Relaxed structures: Pb2ZrTiO6

Biaxial strain was applied to Pb2ZrTiO6 in the (001) plane. Positive strain is tensile. The atoms and the rest of the lattice relaxed, so that the only stress is the imposed one.

Pb2ZrTiO6 (I4/m), -1.5% biaxial strain in the (001) plane, relaxed in PBEsol (Quantum ESPRESSO):
{"group": "I4/m", "cell": {"a": 5.567, "c": 8.216}, "sites": [["O", "4e", 0, 0, 0.2433], ["O", "8h", 0.1948, 0.2887, 0], ["Pb", "4d", 0, 0.5, 0.25], ["Ti", "2a", 0, 0, 0], ["Zr", "2b", 0, 0, 0.5]]}

Pb2ZrTiO6 (I4/m), +1.5% biaxial strain in the (001) plane, relaxed in PBEsol (Quantum ESPRESSO):
{"group": "I4/m", "cell": {"a": 5.737, "c": 8.027}, "sites": [["O", "4e", 0, 0, 0.242], ["O", "8h", 0.2062, 0.279, 0], ["Pb", "4d", 0, 0.5, 0.25], ["Ti", "2a", 0, 0, 0], ["Zr", "2b", 0, 0, 0.5]]}

Pb2ZrTiO6 (I4/m), +3% biaxial strain in the (001) plane, relaxed in PBEsol (Quantum ESPRESSO):
{"group": "I4/m", "cell": {"a": 5.821, "c": 7.95}, "sites": [["O", "4e", 0, 0, 0.2414], ["O", "8h", 0.2106, 0.2757, 0], ["Pb", "4d", 0, 0.5, 0.25], ["Ti", "2a", 0, 0, 0], ["Zr", "2b", 0, 0, 0.5]]}

Pb2ZrTiO6 (I4/m), +3% biaxial strain in the (001) plane, other dimensions held, relaxed in PBEsol (Quantum ESPRESSO):
{"group": "I4/m", "cell": {"a": 5.821, "c": 8.115}, "sites": [["O", "4e", 0, 0, 0.2419], ["O", "8h", 0.2091, 0.2766, 0], ["Pb", "4d", 0, 0.5, 0.25], ["Ti", "2a", 0, 0, 0], ["Zr", "2b", 0, 0, 0.5]]}
